Crystal record: Al3P2As (Pmn21)

The starting structure is that of AlP (F-43m), with 1/3 of the P replaced by As in one ordered arrangement.

Method
PBE: plane-wave DFT (VASP), gave the structure
HSE06@PBE: hybrid DFT (GPAW), at the PBE geometry
PET-OMAD-S: machine-learned potential, relaxed for itself
r2SCAN+D3(BJ): meta-GGA DFT (GPAW), at the PBE geometry

The formation energy's elemental references include orthorhombic P.

Properties
Property | Method and value
Band gap (eV) | PBE gives 1.31, HSE06@PBE gives 1.99, r2SCAN+D3(BJ) gives 1.64
Formation energy (eV/atom) | PBE gives −0.577, PET-OMAD-S gives −0.520
Volume per atom (Å³) | PBE gives 21.71, PET-OMAD-S gives 21.23
Mean static permittivity | PBE gives 10.8
Bulk modulus (GPa) | PBE gives 77, PET-OMAD-S gives 78
Harmonic-mean hole mass (m_e) | PBE gives 0.40, r2SCAN+D3(BJ) gives 0.41
Mean electronic permittivity | PBE gives 8.59
Shear modulus (GPa) | PBE gives 45, PET-OMAD-S gives 40

In PBE the gap is nearly direct; the valence edge is mainly As p; the conduction edge is mainly Al p and P s.

Stability
At 0 K, PBE finds no imaginary vibration at the zone centre.

Structure
The crystal is orthorhombic, Pmn21 (No. 31), with a = 3.946 Å, b = 11.850 Å, c = 5.571 Å. Its sites are Al 2a (0, 0.9107, 0.011), 2a (0, 0.2571, 0.994), 2a (0, 0.5819, 0.995); P 2a (0, 0.7440, 0.250), 2a (0, 0.4191, 0.249); As 2a (0, 0.0865, 0.250).

Computing times, on virtual CPUs of a shared server
Method | k-points | One run
PBE (VASP) | 7×2×5 | not given
r2SCAN+D3(BJ) (GPAW) | 7×2×5 | 2.8 min on 2 CPUs
HSE06@PBE (GPAW) | 4×1×3 | 62 s on 2 CPUs
PET-OMAD-S | n/a | under 1 s on 1 CPU
One run is the wall time to compute the 12-atom cell from scratch, at fixed geometry with those k-points, plus any analysis of its bands, orbitals and charges, which differs between methods.